Computed properties of Ir2NiGe2Si (P3m1)

This crystal was derived from Co2NiGe2Si (P3m1; itself made from Ni2Ge by substitution) by replacing Co by Ir.

How was it computed?
PBEsol: plane-wave DFT (VASP), gave the structure
MACE-MPA-0: machine-learned potential, relaxed for itself

Computing times, on virtual CPUs of a shared server
Method | k-points | One run
PBEsol (VASP) | 11×11×8 | 2.6 min on 1 CPU
r2SCAN (VASP) | 11×11×8 | 2 min on 4 CPUs
MACE-MPA-0 | n/a | under 1 s on 1 CPU
One run is the wall time to compute the 6-atom cell from scratch, at fixed geometry with those k-points, plus any analysis of its bands, orbitals and charges, which differs between methods.

A machine-learned potential finds that this structure, once disturbed, distorts and gains at least 85 meV per atom. The density of states is a broadened average over interpolated bands, and can be 20% or more from the value at the Fermi level itself. The properties listed below are for a state with no moment on Ni.

What does the calculation predict?
Property | PBEsol | MACE-MPA-0
Formation energy (eV/atom) | −0.155 | −0.148
Volume per atom (Å³) | 14.07 | 14.82
Density of states at E_F (states/eV per atom) | 0.55 | n/a

It has no band gap in PBEsol.

What is known of its stability?
At 0 K, MACE-MPA-0 finds it unstable against strain.

Where are the atoms?
Trigonal, P3m1 (No. 156), with a = 4.086 Å, c = 5.836 Å
Si 1a (0, 0, 0.517)
Ir 1c (2/3, 1/3, 0.397), 1a (0, 0, 0.939)
Ni 1b (1/3, 2/3, 0.644)
Ge 1c (2/3, 1/3, 0.827), 1b (1/3, 2/3, 0.176)